Relaxed structures: SmTl

One point defect at a time was put into SmTl: Sm vacancy; Tl-on-Sm antisite; Tl vacancy. The perfect cell has 32 atoms. Its lattice was held, and the atoms relaxed.

SmTl (Pm-3m), spin-polarized, relaxed in r2SCAN:
{"group": "Pm-3m", "cell": {"a": 3.943}, "sites": [["Sm", "1a", 0, 0, 0], ["Tl", "1b", 0.5, 0.5, 0.5]]}

A neutral Sm vacancy in SmTl (Pm-3m), 32-atom cell, spin-polarized, relaxed in PBEsol:
{"group": "Fm-3m", "cell": {"a": 15.499}, "sites": [["Sm", "4b", 0, 0, 0.5], ["Sm", "8c", 0.25, 0.25, 0.25], ["Sm", "24d", 0, 0.25, 0.25], ["Sm", "24e", 0, 0, 0.25], ["Tl", "32f", 0.1179, 0.1179, 0.1179], ["Tl", "32f", 0.1248, 0.1248, 0.3752]]}

A neutral Tl vacancy in SmTl (Pm-3m), 32-atom cell, spin-polarized, relaxed in PBEsol:
{"group": "Fm-3m", "cell": {"a": 15.499}, "sites": [["Sm", "32f", 0.1237, 0.1237, 0.3763], ["Sm", "32f", 0.1253, 0.1253, 0.1253], ["Tl", "4a", 0, 0, 0], ["Tl", "8c", 0.25, 0.25, 0.25], ["Tl", "24d", 0, 0.25, 0.25], ["Tl", "24e", 0, 0, 0.2499]]}

A neutral Tl vacancy in SmTl (Pm-3m), 32-atom cell, spin-polarized, relaxed in r2SCAN:
{"group": "Fm-3m", "cell": {"a": 15.77}, "sites": [["Sm", "32f", 0.1241, 0.1241, 0.3759], ["Sm", "32f", 0.1247, 0.1247, 0.1247], ["Tl", "4a", 0, 0, 0], ["Tl", "8c", 0.25, 0.25, 0.25], ["Tl", "24d", 0, 0.25, 0.25], ["Tl", "24e", 0, 0, 0.2532]]}
